Relaxed structures: Nb3Al

In Nb3Al, one Al atom in 8 was replaced by Ag, Sb or Au. All runs used one cell of 32 atoms, in which the atoms and the lattice relaxed.

Ag substituting for Al in Nb3Al (Pm-3n), 1 in 8, relaxed in r2SCAN:
{"group": "Im-3", "cell": {"a": 10.38}, "sites": [["Ag", "2a", 0, 0, 0], ["Al", "6b", 0, 0, 0.5], ["Al", "8c", 0.25, 0.25, 0.25], ["Nb", "24g", 0, 0.1249, 0.2548], ["Nb", "24g", 0, 0.3731, 0.2494]]}

Ag substituting for Al in Nb3Al (Pm-3n), 1 in 8, relaxed in PBEsol:
{"group": "Im-3", "cell": {"a": 10.297}, "sites": [["Ag", "2a", 0, 0, 0], ["Al", "6b", 0, 0, 0.5], ["Al", "8c", 0.25, 0.25, 0.25], ["Nb", "24g", 0, 0.1252, 0.2539], ["Nb", "24g", 0, 0.3732, 0.2492]]}

Ag substituting for Al in Nb3Al (Pm-3n), 1 in 8, relaxed in r2SCAN+SOC:
{"group": "Im-3", "cell": {"a": 10.378}, "sites": [["Ag", "2a", 0, 0, 0], ["Al", "6b", 0, 0, 0.5], ["Al", "8c", 0.25, 0.25, 0.25], ["Nb", "24g", 0, 0.1246, 0.2551], ["Nb", "24g", 0, 0.373, 0.2492]]}

Ag substituting for Al in Nb3Al (Pm-3n), 1 in 8, relaxed in HSE06:
{"group": "Im-3", "cell": {"a": 10.345}, "sites": [["Ag", "2a", 0, 0, 0], ["Al", "6b", 0, 0, 0.5], ["Al", "8c", 0.25, 0.25, 0.25], ["Nb", "24g", 0, 0.124, 0.2568], ["Nb", "24g", 0, 0.3722, 0.2487]]}

Sb substituting for Al in Nb3Al (Pm-3n), 1 in 8, relaxed in r2SCAN:
{"group": "Im-3", "cell": {"a": 10.395}, "sites": [["Al", "6b", 0, 0, 0.5], ["Al", "8c", 0.25, 0.25, 0.25], ["Nb", "24g", 0, 0.1281, 0.2539], ["Nb", "24g", 0, 0.3742, 0.2499], ["Sb", "2a", 0, 0, 0]]}

Sb substituting for Al in Nb3Al (Pm-3n), 1 in 8, relaxed in PBEsol:
{"group": "Im-3", "cell": {"a": 10.313}, "sites": [["Al", "6b", 0, 0, 0.5], ["Al", "8c", 0.25, 0.25, 0.25], ["Nb", "24g", 0, 0.127, 0.2541], ["Nb", "24g", 0, 0.375, 0.2499], ["Sb", "2a", 0, 0, 0]]}

Sb substituting for Al in Nb3Al (Pm-3n), 1 in 8, relaxed in r2SCAN+SOC:
{"group": "Im-3", "cell": {"a": 10.392}, "sites": [["Al", "6b", 0, 0, 0.5], ["Al", "8c", 0.25, 0.25, 0.25], ["Nb", "24g", 0, 0.128, 0.2538], ["Nb", "24g", 0, 0.3745, 0.2499], ["Sb", "2a", 0, 0, 0]]}

Sb substituting for Al in Nb3Al (Pm-3n), 1 in 8, relaxed in HSE06:
{"group": "Im-3", "cell": {"a": 10.348}, "sites": [["Al", "6b", 0, 0, 0.5], ["Al", "8c", 0.25, 0.25, 0.25], ["Nb", "24g", 0, 0.1302, 0.2529], ["Nb", "24g", 0, 0.3728, 0.2497], ["Sb", "2a", 0, 0, 0]]}

Au substituting for Al in Nb3Al (Pm-3n), 1 in 8, relaxed in r2SCAN:
{"group": "Im-3", "cell": {"a": 10.376}, "sites": [["Al", "6b", 0, 0, 0.5], ["Al", "8c", 0.25, 0.25, 0.25], ["Au", "2a", 0, 0, 0], ["Nb", "24g", 0, 0.1247, 0.2539], ["Nb", "24g", 0, 0.3731, 0.2491]]}

Au substituting for Al in Nb3Al (Pm-3n), 1 in 8, relaxed in PBEsol:
{"group": "Im-3", "cell": {"a": 10.294}, "sites": [["Al", "6b", 0, 0, 0.5], ["Al", "8c", 0.25, 0.25, 0.25], ["Au", "2a", 0, 0, 0], ["Nb", "24g", 0, 0.125, 0.2533], ["Nb", "24g", 0, 0.3732, 0.249]]}

Au substituting for Al in Nb3Al (Pm-3n), 1 in 8, relaxed in r2SCAN+SOC:
{"group": "Im-3", "cell": {"a": 10.373}, "sites": [["Al", "6b", 0, 0, 0.5], ["Al", "8c", 0.25, 0.25, 0.25], ["Au", "2a", 0, 0, 0], ["Nb", "24g", 0, 0.1245, 0.254], ["Nb", "24g", 0, 0.373, 0.2489]]}

Au substituting for Al in Nb3Al (Pm-3n), 1 in 8, relaxed in HSE06:
{"group": "Im-3", "cell": {"a": 10.338}, "sites": [["Al", "6b", 0, 0, 0.5], ["Al", "8c", 0.25, 0.25, 0.25], ["Au", "2a", 0, 0, 0], ["Nb", "24g", 0, 0.1241, 0.2553], ["Nb", "24g", 0, 0.3723, 0.2484]]}
